Relaxed structures: MgPd2Ga

One point defect at a time was put into MgPd2Ga: Mg vacancy; Ga vacancy; H interstitial. The perfect cell has 32 atoms. Its lattice was held, and the atoms relaxed.

MgPd2Ga (P4/mmm), relaxed in r2SCAN:
{"group": "P4/mmm", "cell": {"a": 4.33, "c": 3.176}, "sites": [["Ga", "1c", 0.5, 0.5, 0], ["Mg", "1a", 0, 0, 0], ["Pd", "2e", 0, 0.5, 0.5]]}

MgPd2Ga (P4/mmm), relaxed in PBEsol:
{"group": "P4/mmm", "cell": {"a": 4.311, "c": 3.165}, "sites": [["Ga", "1c", 0.5, 0.5, 0], ["Mg", "1a", 0, 0, 0], ["Pd", "2e", 0, 0.5, 0.5]]}

A neutral Mg vacancy in MgPd2Ga (P4/mmm), 32-atom cell, relaxed in r2SCAN:
{"group": "I4/mmm", "cell": {"a": 8.661, "c": 12.706}, "sites": [["Ga", "8f", 0.25, 0.25, 0.25], ["Ga", "8h", 0.2475, 0.2475, 0], ["Mg", "2b", 0, 0, 0.5], ["Mg", "4c", 0, 0.5, 0], ["Mg", "4d", 0, 0.5, 0.25], ["Mg", "4e", 0, 0, 0.2472], ["Pd", "16n", 0, 0.2462, 0.1209], ["Pd", "16n", 0, 0.2494, 0.3741]]}

A neutral Mg vacancy in MgPd2Ga (P4/mmm), 32-atom cell, relaxed in PBEsol:
{"group": "I4/mmm", "cell": {"a": 8.622, "c": 12.658}, "sites": [["Ga", "8f", 0.25, 0.25, 0.25], ["Ga", "8h", 0.2476, 0.2476, 0], ["Mg", "2b", 0, 0, 0.5], ["Mg", "4c", 0, 0.5, 0], ["Mg", "4d", 0, 0.5, 0.25], ["Mg", "4e", 0, 0, 0.2473], ["Pd", "16n", 0, 0.2456, 0.1206], ["Pd", "16n", 0, 0.2495, 0.3742]]}

A neutral Ga vacancy in MgPd2Ga (P4/mmm), 32-atom cell, relaxed in r2SCAN:
{"group": "I4/mmm", "cell": {"a": 8.661, "c": 12.706}, "sites": [["Ga", "2b", 0, 0, 0.5], ["Ga", "4c", 0, 0.5, 0], ["Ga", "4d", 0, 0.5, 0.25], ["Ga", "4e", 0, 0, 0.2407], ["Mg", "8f", 0.25, 0.25, 0.25], ["Mg", "8h", 0.2433, 0.2433, 0], ["Pd", "16n", 0, 0.2468, 0.3768], ["Pd", "16n", 0, 0.2561, 0.1284]]}

A neutral Ga vacancy in MgPd2Ga (P4/mmm), 32-atom cell, relaxed in PBEsol:
{"group": "I4/mmm", "cell": {"a": 8.622, "c": 12.658}, "sites": [["Ga", "2b", 0, 0, 0.5], ["Ga", "4c", 0, 0.5, 0], ["Ga", "4d", 0, 0.5, 0.25], ["Ga", "4e", 0, 0, 0.2412], ["Mg", "8f", 0.25, 0.25, 0.25], ["Mg", "8h", 0.2429, 0.2429, 0], ["Pd", "16n", 0, 0.247, 0.3769], ["Pd", "16n", 0, 0.2559, 0.1285]]}

A neutral H interstitial in MgPd2Ga (P4/mmm), 32-atom cell, relaxed in r2SCAN:
{"group": "Fmm2", "cell": {"a": 12.248, "b": 12.706, "c": 12.248}, "sites": [["Ga", "8c", 0, 0.1244, 0.1289], ["Ga", "8c", 0, 0.1282, 0.6312], ["Ga", "16e", 0.2469, 0.1265, 0.8772], ["H", "4a", 0, 0, 0.479], ["Mg", "8c", 0, 0.1254, 0.8784], ["Mg", "8c", 0, 0.1258, 0.3775], ["Mg", "16e", 0.2494, 0.1262, 0.1288], ["Pd", "8d", 0.1225, 0, 0.7502], ["Pd", "8d", 0.1226, 0, 0.0037], ["Pd", "8d", 0.1268, 0, 0.2526], ["Pd", "8d", 0.1388, 0, 0.4983], ["Pd", "16e", 0.1239, 0.2495, 0.5044], ["Pd", "16e", 0.1254, 0.2483, 0.2547]]}

A neutral H interstitial in MgPd2Ga (P4/mmm), 32-atom cell, relaxed in PBEsol:
{"group": "Fmm2", "cell": {"a": 12.193, "b": 12.658, "c": 12.193}, "sites": [["Ga", "8c", 0, 0.1245, 0.1286], ["Ga", "8c", 0, 0.1276, 0.6306], ["Ga", "16e", 0.2465, 0.1267, 0.8767], ["H", "4a", 0, 0, 0.4877], ["Mg", "8c", 0, 0.1247, 0.378], ["Mg", "8c", 0, 0.1255, 0.8781], ["Mg", "16e", 0.2493, 0.1263, 0.1287], ["Pd", "8d", 0.1221, 0, 0.0038], ["Pd", "8d", 0.1227, 0, 0.7502], ["Pd", "8d", 0.1267, 0, 0.2526], ["Pd", "8d", 0.1403, 0, 0.4976], ["Pd", "16e", 0.124, 0.2492, 0.5039], ["Pd", "16e", 0.1251, 0.248, 0.2543]]}
